Relaxed structures: Ti3Ru2Pt

Films of Ti3Ru2Pt with (101) faces were cut to different thicknesses. Each has the bulk's composition, and bare surfaces. Indices refer to the conventional cell of the ordered crystal (P4/mmm). On the cubic axes of the simpler crystal in which Ru and Pt aren't told apart, (101) is of the type {310}. The in-plane lattice was held at the bulk's, and all atoms relaxed.

Ti3Ru2Pt (P4/mmm), relaxed in r2SCAN+rVV10+SOC:
{"group": "P4/mmm", "cell": {"a": 3.117, "c": 9.067}, "sites": [["Pt", "1d", 0.5, 0.5, 0.5], ["Ru", "2h", 0.5, 0.5, 0.1674], ["Ti", "1a", 0, 0, 0], ["Ti", "2g", 0, 0, 0.3279]]}

The (101) surface of Ti3Ru2Pt (P4/mmm), 5.9 Å film, relaxed in r2SCAN:
12
Lattice="9.6192 0 0 0 3.1263 0 0 0 17.8922" pbc="T T F"
Ti 5.707 0 6.702
Ru 0.808 1.563 6.731
Ti 8.622 0 7.407
Pt 3.902 1.563 7.58
Ti 1.836 0 8.265
Ru 6.687 1.563 8.426
Ru 9.514 1.563 9.467
Ti 4.745 0 9.627
Pt 2.68 1.563 10.313
Ti 7.579 0 10.485
Ti 0.875 0 11.19
Ru 5.774 1.563 11.161

The (101) surface of Ti3Ru2Pt (P4/mmm), 5.9 Å film, relaxed in PBEsol:
12
Lattice="9.567 0 0 0 3.1041 0 0 0 17.8922" pbc="T T F"
Ti 5.731 0 6.695
Ru 0.857 1.552 6.766
Ti 8.598 0 7.406
Pt 3.872 1.552 7.542
Ti 1.83 0 8.323
Ru 6.663 1.552 8.425
Ru 9.45 1.552 9.468
Ti 4.716 0 9.57
Pt 2.674 1.552 10.35
Ti 7.515 0 10.487
Ru 5.689 1.552 11.126
Ti 0.815 0 11.197

The (101) surface of Ti3Ru2Pt (P4/mmm), 5.9 Å film, relaxed in r2SCAN+rVV10+SOC:
12
Lattice="9.5866 0 0 0 3.1175 0 0 0 17.8922" pbc="T T F"
Ti 5.686 0 6.696
Ru 0.814 1.559 6.728
Ti 8.594 0 7.404
Pt 3.887 1.559 7.582
Ti 1.829 0 8.274
Ru 6.663 1.559 8.43
Ru 9.483 1.559 9.462
Ti 4.73 0 9.618
Pt 2.672 1.559 10.31
Ti 7.552 0 10.488
Ti 0.873 0 11.197
Ru 5.745 1.559 11.165

The (101) surface of Ti3Ru2Pt (P4/mmm), 8.8 Å film, relaxed in r2SCAN:
18
Lattice="9.6192 0 0 0 3.1263 0 0 0 20.8283" pbc="T T F"
Ti 5.758 0 6.65
Ru 0.883 1.563 6.763
Ti 8.652 0 7.406
Pt 3.871 1.563 7.525
Ti 1.799 0 8.342
Ru 6.684 1.563 8.425
Ti 4.773 0 9.446
Ru 9.516 1.563 9.462
Ti 7.594 0 10.414
Pt 2.785 1.563 10.414
Ti 0.796 0 11.382
Ru 5.672 1.563 11.366
Ru 8.504 1.563 12.404
Ti 3.77 0 12.486
Pt 1.698 1.563 13.303
Ti 6.536 0 13.422
Ru 4.686 1.563 14.066
Ti 9.43 0 14.178

The (101) surface of Ti3Ru2Pt (P4/mmm), 8.8 Å film, relaxed in PBEsol:
18
Lattice="9.567 0 0 0 3.1041 0 0 0 20.8283" pbc="T T F"
Ti 5.752 0 6.667
Ru 0.901 1.552 6.79
Ti 8.616 0 7.435
Pt 3.846 1.552 7.51
Ti 1.795 0 8.373
Ru 6.656 1.552 8.438
Ti 4.75 0 9.434
Ru 9.468 1.552 9.47
Ti 7.553 0 10.414
Pt 2.769 1.552 10.414
Ti 0.789 0 11.394
Ru 5.638 1.552 11.359
Ru 8.45 1.552 12.391
Ti 3.744 0 12.456
Pt 1.693 1.552 13.318
Ti 6.49 0 13.393
Ru 4.638 1.552 14.038
Ti 9.353 0 14.162

The (101) surface of Ti3Ru2Pt (P4/mmm), 8.8 Å film, relaxed in r2SCAN+rVV10+SOC:
18
Lattice="9.5866 0 0 0 3.1175 0 0 0 20.8283" pbc="T T F"
Ti 5.73 0 6.651
Ru 0.884 1.559 6.764
Ti 8.621 0 7.402
Pt 3.858 1.559 7.542
Ti 1.795 0 8.35
Ru 6.658 1.559 8.431
Ti 4.757 0 9.455
Ru 9.482 1.559 9.459
Ti 7.568 0 10.414
Pt 2.775 1.559 10.414
Ti 0.794 0 11.373
Ru 5.655 1.559 11.369
Ru 8.479 1.559 12.397
Ti 3.755 0 12.478
Pt 1.692 1.559 13.286
Ti 6.516 0 13.427
Ru 4.666 1.559 14.064
Ti 9.407 0 14.178

The (101) surface of Ti3Ru2Pt (P4/mmm), 11.7 Å film, relaxed in r2SCAN:
24
Lattice="9.6192 0 0 0 3.1263 0 0 0 23.7644" pbc="T T F"
Ti 5.778 0 6.652
Ru 0.88 1.563 6.768
Ti 8.645 0 7.418
Pt 3.858 1.563 7.484
Ti 1.798 0 8.328
Ru 6.69 1.563 8.427
Ti 4.756 0 9.402
Ru 9.524 1.563 9.472
Ti 7.588 0 10.413
Pt 2.765 1.563 10.415
Ti 0.772 0 11.382
Ru 5.646 1.563 11.387
Ti 3.784 0 12.382
Ru 8.53 1.563 12.377
Pt 1.792 1.563 13.35
Ti 6.588 0 13.351
Ru 4.652 1.563 14.292
Ti 9.42 0 14.363
Ru 7.486 1.563 15.338
Ti 2.759 0 15.436
Ti 5.531 0 16.346
Pt 0.699 1.563 16.281
Ru 3.677 1.563 16.996
Ti 8.398 0 17.113

The (101) surface of Ti3Ru2Pt (P4/mmm), 11.7 Å film, relaxed in PBEsol:
24
Lattice="9.567 0 0 0 3.1041 0 0 0 23.7644" pbc="T T F"
Ti 5.766 0 6.684
Ru 0.898 1.552 6.806
Ti 8.606 0 7.457
Pt 3.827 1.552 7.475
Ti 1.795 0 8.37
Ru 6.66 1.552 8.45
Ti 4.726 0 9.4
Ru 9.471 1.552 9.486
Ti 7.538 0 10.423
Pt 2.745 1.552 10.434
Ti 0.755 0 11.391
Ru 5.618 1.552 11.389
Ti 3.777 0 12.373
Ru 8.481 1.552 12.375
Ti 6.561 0 13.341
Pt 1.787 1.552 13.33
Ru 4.628 1.552 14.278
Ti 9.373 0 14.364
Ru 7.439 1.552 15.314
Ti 2.737 0 15.395
Ti 5.493 0 16.307
Pt 0.705 1.552 16.289
Ru 3.634 1.552 16.959
Ti 8.333 0 17.08

The (101) surface of Ti3Ru2Pt (P4/mmm), 11.7 Å film, relaxed in r2SCAN+rVV10+SOC:
24
Lattice="9.5866 0 0 0 3.1175 0 0 0 23.7644" pbc="T T F"
Ti 5.749 0 6.652
Ru 0.879 1.559 6.773
Ti 8.614 0 7.419
Pt 3.85 1.559 7.508
Ti 1.797 0 8.339
Ru 6.664 1.559 8.437
Ti 4.741 0 9.417
Ru 9.493 1.559 9.474
Ti 7.565 0 10.415
Pt 2.758 1.559 10.415
Ti 0.776 0 11.379
Ru 5.627 1.559 11.392
Ti 3.765 0 12.385
Ru 8.501 1.559 12.373
Ti 6.563 0 13.349
Pt 1.783 1.559 13.349
Ti 9.387 0 14.347
Ru 4.635 1.559 14.291
Ru 7.464 1.559 15.327
Ti 2.744 0 15.426
Ti 5.514 0 16.346
Pt 0.691 1.559 16.257
Ru 3.662 1.559 16.992
Ti 8.379 0 17.112
